Orthorhombic Cs2ZnSi from first principles

The starting structure is a calculated one from the Alexandria database (agm002319245).

Method
We optimised the atoms and lattice with plane-wave r2SCAN in our DFT code, keeping the symmetry. We then ran the hybrid HSE06 (VASP) on the result. For comparison we relaxed it with PBEsol (our DFT code) and the machine-learned potential PET-MAD-S 1.6.

Computing times, on virtual CPUs of a shared AMD EPYC server
Method | k-points | One run
r2SCAN (our DFT code) | 4×4×4 | 43 s on 1 CPU
r2SCAN (VASP) | 4×4×4 | not given
PBEsol (our DFT code) | 4×4×4 | 24 s on 1 CPU
r2SCAN+SOC (our DFT code) | 4×4×4 | 52 s on 2 CPUs
HSE12s (our DFT code) | 3×3×3 | 64 s on 1 CPU
HSE06 (VASP) | 2×2×2 | not given
PET-MAD-S 1.6 | n/a | under 1 s on 1 CPU
One run is the wall time to compute the 8-atom cell from scratch, at fixed geometry with those k-points, plus any analysis of its bands, orbitals and charges, which differs between methods. Semilocal runs correct the energies, forces and stresses of HSE12s (our DFT code) for a coarse k-mesh, and a single run's time leaves them out.

Properties
Property | r2SCAN | HSE06 | PBEsol | PET-MAD-S 1.6
Band gap (eV) | 0.79 | 1.05 | 0.50 | n/a
Formation energy (eV/atom) | −0.087 | n/a | −0.017 | −0.079
Volume per atom (Å³) | 38.10 | n/a | 36.00 | 37.81
Bulk modulus (GPa) | n/a | n/a | 15 | 16
Harmonic-mean hole mass (m_e) | 0.62 | n/a | 0.46 | n/a
Shear modulus (GPa) | n/a | n/a | 4 | 7
Debye temperature from elasticity (K) | n/a | n/a | 104 | 133
Highest TO phonon at Γ (cm⁻¹) | n/a | n/a | 342 | 352

In r2SCAN the gap is direct; the valence edge is mainly Si p.

Stability
At 0 K, PBEsol finds no imaginary vibration at the zone centre.

Structure
The crystal is orthorhombic (Cmcm). Its primitive cell in extended XYZ format, in Å:
8
Lattice="5.8155 -3.9366 0 5.8155 3.9366 0 0 0 6.6572" pbc="T T T"
Si 5.816 2.282 1.664
Si 5.816 -2.282 4.993
Zn 0 0 0
Zn 0 0 3.329
Cs 7.744 -1.199 1.664
Cs 3.887 1.199 4.993
Cs 7.744 1.199 4.993
Cs 3.887 -1.199 1.664